Relaxed structures: SnPtS4

In SnPtS4, every Pt atom was replaced by Ti, Zr or Hf. Each began in the structure of SnPtS4, and the atoms and the lattice relaxed within its symmetry.

SnPtS4 (P-3m1), relaxed in PBE+D3(BJ) (VASP):
{"group": "P-3m1", "cell": {"a": 3.614, "c": 10.656}, "sites": [["Pt", "1b", 0, 0, 0.5], ["S", "2d", "1/3", "2/3", 0.3885], ["S", "2d", "1/3", "2/3", 0.8596], ["Sn", "1a", 0, 0, 0]]}

SnPtS4 (P-3m1), relaxed in r2SCAN+rVV10 (VASP):
{"group": "P-3m1", "cell": {"a": 3.601, "c": 11.195}, "sites": [["Pt", "1b", 0, 0, 0.5], ["S", "2d", "1/3", "2/3", 0.3926], ["S", "2d", "1/3", "2/3", 0.8672], ["Sn", "1a", 0, 0, 0]]}

SnPtS4 (P-3m1), relaxed in rev-vdW-DF2 (CP2K):
{"group": "P-3m1", "cell": {"a": 3.651, "c": 10.842}, "sites": [["Pt", "1b", 0, 0, 0.5], ["S", "2d", "1/3", "2/3", 0.39], ["S", "2d", "1/3", "2/3", 0.8599], ["Sn", "1a", 0, 0, 0]]}

SnTiS4 (P-3m1), relaxed in PBE+D3(BJ) (VASP):
{"group": "P-3m1", "cell": {"a": 3.531, "c": 11.35}, "sites": [["S", "2d", "1/3", "2/3", 0.3804], ["S", "2d", "1/3", "2/3", 0.8657], ["Sn", "1a", 0, 0, 0], ["Ti", "1b", 0, 0, 0.5]]}

SnZrS4 (P-3m1), relaxed in PBE+D3(BJ) (VASP):
{"group": "P-3m1", "cell": {"a": 3.65, "c": 11.503}, "sites": [["S", "2d", "1/3", "2/3", 0.3735], ["S", "2d", "1/3", "2/3", 0.8711], ["Sn", "1a", 0, 0, 0], ["Zr", "1b", 0, 0, 0.5]]}

SnHfS4 (P-3m1), relaxed in PBE+D3(BJ) (VASP):
{"group": "P-3m1", "cell": {"a": 3.631, "c": 11.576}, "sites": [["Hf", "1b", 0, 0, 0.5], ["S", "2d", "1/3", "2/3", 0.3756], ["S", "2d", "1/3", "2/3", 0.8713], ["Sn", "1a", 0, 0, 0]]}

SnHfS4 (P-3m1), relaxed in rev-vdW-DF2 (CP2K):
{"group": "P-3m1", "cell": {"a": 3.67, "c": 11.67}, "sites": [["Hf", "1b", 0, 0, 0.5], ["S", "2d", "1/3", "2/3", 0.3778], ["S", "2d", "1/3", "2/3", 0.8705], ["Sn", "1a", 0, 0, 0]]}

SnHfS4 (P-3m1), held on the lattice of SnPtS4, relaxed in PBE+D3(BJ) (VASP):
{"group": "P-3m1", "cell": {"a": 3.614, "c": 10.656}, "sites": [["Hf", "1b", 0, 0, 0.5], ["S", "2d", "1/3", "2/3", 0.3665], ["S", "2d", "1/3", "2/3", 0.8625], ["Sn", "1a", 0, 0, 0]]}
